Relaxed structures: Li2CoCl4

In Li2CoCl4, one Co atom in 4 was replaced by Fe or Cu. All runs used one cell of 28 atoms, in which the atoms and the lattice relaxed.

Li2CoCl4 (Cmmm), spin-polarized, relaxed in PBE (GPAW):
{"group": "Cmmm", "cell": {"a": 7.321, "b": 10.273, "c": 3.637}, "sites": [["Cl", "4h", 0.2254, 0, 0.5], ["Cl", "4i", 0, 0.2382, 0], ["Co", "2a", 0, 0, 0], ["Li", "4f", 0.25, 0.25, 0.5]]}

Cu substituting for Co in Li2CoCl4 (Cmmm), 1 in 4, spin-polarized, relaxed in PBE (GPAW):
{"group": "Immm", "cell": {"a": 7.335, "b": 10.281, "c": 14.5}, "sites": [["Cl", "4g", 0, 0.2263, 0], ["Cl", "4h", 0, 0.2432, 0.5], ["Cl", "8l", 0, 0.2374, 0.2514], ["Cl", "8m", 0.2276, 0, 0.379], ["Cl", "8m", 0.2299, 0, 0.1348], ["Co", "2c", 0, 0, 0.5], ["Co", "4i", 0, 0, 0.2532], ["Cu", "2a", 0, 0, 0], ["Li", "16o", 0.2443, 0.2569, 0.3755]]}
